MgCdZn3O5 (R3m)

The starting structure is that of ZnO (F-43m), with 1/5 of the Zn replaced by Cd and 1/5 of the Zn replaced by Mg in one ordered arrangement.

PBE: plane-wave DFT (VASP), gave the structure
SevenNet-l3i5+D3(BJ): machine-learned potential, relaxed for itself

Computing times, on virtual CPUs of a shared server
Method | k-points | One run
PBE (VASP) | 9×9×9 | 3.7 min on 2 CPUs
SevenNet-l3i5+D3(BJ) | n/a | under 1 s on 1 CPU
One run is the wall time to compute the 10-atom cell from scratch, at fixed geometry with those k-points, plus any analysis of its bands, orbitals and charges, which differs between methods.

The crystal is trigonal (R3m). Its primitive cell in POSCAR format:
MgCdZn3O5
1.0
0 1.6624 -2.8794
0 -3.3248 0
-13.78 0 1.9196
O Mg Zn Cd
5 1 3 1
Direct
0.2947 0.6474 0.9421
0.4997 0.2499 0.7496
0.7051 0.8526 0.5577
0.9106 0.4553 0.3659
0.0861 0.043 0.1291
0.9909 0.9955 0.9864
0.1984 0.5992 0.7976
0.4032 0.2016 0.6049
0.6086 0.8043 0.4128
0.8026 0.4013 0.2039

Mg has 4 O at 1.97 to 2.01 Å; Zn has 4 O at 1.99 to 2.03 Å; Cd has 4 O at 2.18 to 2.23 Å.

At 0 K, PBE finds no imaginary vibration at the zone centre.

Property | Method and value
Band gap (eV) | PBE gives 0.51
Formation energy (eV/atom) | PBE gives −1.562, SevenNet-l3i5+D3(BJ) gives −1.580
Volume per atom (Å³) | PBE gives 13.19, SevenNet-l3i5+D3(BJ) gives 12.91
Bulk modulus (GPa) | SevenNet-l3i5+D3(BJ) gives 127
Harmonic-mean electron mass (m_e) | PBE gives 0.149
Harmonic-mean hole mass (m_e) | PBE gives 0.61
Highest TO phonon at Γ (cm⁻¹) | PBE gives 601, SevenNet-l3i5+D3(BJ) gives 598

In PBE the gap is direct; the valence edge is mainly O p.